Crystal record: VMg3Se4 (P-43m)

This crystal was derived from VNi3Se4 (P-43m) by replacing Ni by Mg.

Structure relaxed by PBEsol in our DFT code. Relaxed separately: the machine-learned potential PET-OMat-S, r2SCAN (our DFT code) and mBEEF (VASP).

Computing times, on virtual CPUs of a shared AMD EPYC server
Method | k-points | One run
PBEsol (our DFT code) | 7×7×7 | 55 s on 1 CPU
r2SCAN (our DFT code) | 7×7×7 | 57 s on 1 CPU
mBEEF (VASP) | 7×7×7 | not given
PET-OMat-S | n/a | under 1 s on 1 CPU
PBEsol+DMFT (w2dynamics) | 6×6×6 | not given
One run is the wall time to compute the 8-atom cell from scratch, at fixed geometry with those k-points, plus any analysis of its bands, orbitals and charges, which differs between methods. DMFT's k-points and times are for primitive cells, which can have fewer atoms, and one run covers its bands and all the iterations of its loop.

mBEEF is a meta-GGA that was fitted to molecules, solids and adsorption together. The density of states is a broadened average over interpolated bands, and can be 20% or more from the value at the Fermi level itself. Bulk VMg3Se4 was computed with parallel spins. At its relaxed geometry under PBEsol, the lower of two antiparallel starts ends about 35 meV per magnetic atom higher, and no other order was tried. A review of the runs doubts the band gap, density of states and highest phonon at Γ from r2SCAN (our DFT code), as the run may have ended in a false, metastable or unconverged electronic or spin state.

Property | PBEsol | PET-OMat-S | r2SCAN | mBEEF
Formation energy (eV/atom) | −0.786 | −0.877 | −1.072 | −1.044
Spin moment per atom (μB) | 0.38 | n/a | 0.38 | 0.38
Volume per atom (Å³) | 27.84 | 29.10 | 28.31 | 28.32
Bulk modulus (GPa) | 22 | 19 | n/a | n/a
Density of states at E_F (states/eV per atom) | 0.73 | n/a | 0.76 | 0.80
Shear modulus (GPa) | 7 | 8 | n/a | n/a
Debye temperature from elasticity (K) | 159 | 177 | n/a | n/a
Highest phonon at Γ (cm⁻¹) | 312 | 305 | 370 | n/a

It has no band gap in PBEsol, and the states at the Fermi level are mainly V d and Se p. The hybrid HSE06 in our DFT code has no result, as its electronic state failed the program's own checks. The hybrid HSE06 in the program VASP has no result, as it failed a test of convergence. Dynamical mean-field theory (PBEsol+DMFT in w2dynamics; U = 4.9 eV and J = 0.64 eV on V d; a static U of 3 eV on Se p) describes the paramagnet at 600 K. Such results depend on U and J, and some true Mott insulators stay metals. The paramagnet is a bad metal, in which d electrons of V scatter too strongly to form quasiparticles, so it has no mass enhancement. It has unscreened d moments of up to 2.9 μB.

At 0 K, PBEsol finds no imaginary vibration at the zone centre, though r2SCAN finds it unstable, with imaginary vibration at the zone centre (down to 556i cm⁻¹).

Cubic, P-43m (No. 215), with a = 6.061 Å
V 1b (1/2, 1/2, 1/2)
Mg 3c (0, 1/2, 1/2)
Se 4e (0.259, 0.259, 0.259)